Relaxed structures: La2YLuO6

Biaxial strain was applied to La2YLuO6 in the (0001) plane. Positive strain is tensile. The atoms and the rest of the lattice relaxed, so that the only stress is the imposed one.

La2YLuO6 (P3m1), unstable to distortion according to a learned potential, relaxed in PBEsol (VASP):
{"group": "P3m1", "cell": {"a": 3.761, "c": 11.672}, "sites": [["La", "1a", 0, 0, 0.1334], ["La", "1b", "1/3", "2/3", 0.867], ["Lu", "1b", "1/3", "2/3", 0.3831], ["O", "1a", 0, 0, 0.3431], ["O", "1a", 0, 0, 0.8066], ["O", "1b", "1/3", "2/3", 0.1976], ["O", "1b", "1/3", "2/3", 0.6593], ["O", "1c", "2/3", "1/3", 0.0032], ["O", "1c", "2/3", "1/3", 0.4965], ["Y", "1a", 0, 0, 0.6102]]}

La2YLuO6 (P3m1), -1% biaxial strain in the (0001) plane, relaxed in PBEsol (VASP):
{"group": "P3m1", "cell": {"a": 3.724, "c": 11.826}, "sites": [["La", "1a", 0, 0, 0.1331], ["La", "1b", "1/3", "2/3", 0.8673], ["Lu", "1b", "1/3", "2/3", 0.3824], ["O", "1a", 0, 0, 0.3416], ["O", "1a", 0, 0, 0.806], ["O", "1b", "1/3", "2/3", 0.1982], ["O", "1b", "1/3", "2/3", 0.6608], ["O", "1c", "2/3", "1/3", 0.0031], ["O", "1c", "2/3", "1/3", 0.4965], ["Y", "1a", 0, 0, 0.6108]]}

La2YLuO6 (P3m1), -2% biaxial strain in the (0001) plane, relaxed in PBEsol (VASP):
{"group": "P3m1", "cell": {"a": 3.686, "c": 11.978}, "sites": [["La", "1a", 0, 0, 0.1329], ["La", "1b", "1/3", "2/3", 0.8676], ["Lu", "1b", "1/3", "2/3", 0.382], ["O", "1a", 0, 0, 0.3403], ["O", "1a", 0, 0, 0.8054], ["O", "1b", "1/3", "2/3", 0.1989], ["O", "1b", "1/3", "2/3", 0.6621], ["O", "1c", "2/3", "1/3", 0.0031], ["O", "1c", "2/3", "1/3", 0.4966], ["Y", "1a", 0, 0, 0.6112]]}

La2YLuO6 (P3m1), -3% biaxial strain in the (0001) plane, relaxed in PBEsol (VASP):
{"group": "P3m1", "cell": {"a": 3.648, "c": 12.128}, "sites": [["La", "1a", 0, 0, 0.1326], ["La", "1b", "1/3", "2/3", 0.868], ["Lu", "1b", "1/3", "2/3", 0.3817], ["O", "1a", 0, 0, 0.3392], ["O", "1a", 0, 0, 0.8047], ["O", "1b", "1/3", "2/3", 0.1996], ["O", "1b", "1/3", "2/3", 0.6632], ["O", "1c", "2/3", "1/3", 0.0031], ["O", "1c", "2/3", "1/3", 0.4965], ["Y", "1a", 0, 0, 0.6114]]}

La2YLuO6 (P3m1), -3% biaxial strain in the (0001) plane, other dimensions held, relaxed in PBEsol (VASP):
{"group": "P3m1", "cell": {"a": 3.648, "c": 11.672}, "sites": [["La", "1a", 0, 0, 0.1322], ["La", "1b", "1/3", "2/3", 0.8686], ["Lu", "1b", "1/3", "2/3", 0.3842], ["O", "1a", 0, 0, 0.3417], ["O", "1a", 0, 0, 0.8047], ["O", "1b", "1/3", "2/3", 0.1991], ["O", "1b", "1/3", "2/3", 0.661], ["O", "1c", "2/3", "1/3", 0.0027], ["O", "1c", "2/3", "1/3", 0.4963], ["Y", "1a", 0, 0, 0.6096]]}
